Relaxed structures: WSeTe

In WSeTe, every W atom was replaced by Nb, Mo or Sn. Each began in the structure of WSeTe, and the atoms and the lattice relaxed within its symmetry.

SnSeTe (P-3m1), unstable to distortion according to a learned potential, relaxed in PBE+D3(BJ) (VASP):
{"group": "P-3m1", "cell": {"a": 3.946, "c": 12.589}, "sites": [["Se", "2d", "1/3", "2/3", 0.6092], ["Sn", "2d", "1/3", "2/3", 0.2664], ["Te", "2d", "1/3", "2/3", 0.9173]]}

SnSeTe (P-3m1), held on the lattice of WSeTe, relaxed in PBE+D3(BJ) (VASP):
{"group": "P-3m1", "cell": {"a": 3.388, "c": 13.277}, "sites": [["Se", "2d", "1/3", "2/3", 0.584], ["Sn", "2d", "1/3", "2/3", 0.2771], ["Te", "2d", "1/3", "2/3", 0.9069]]}
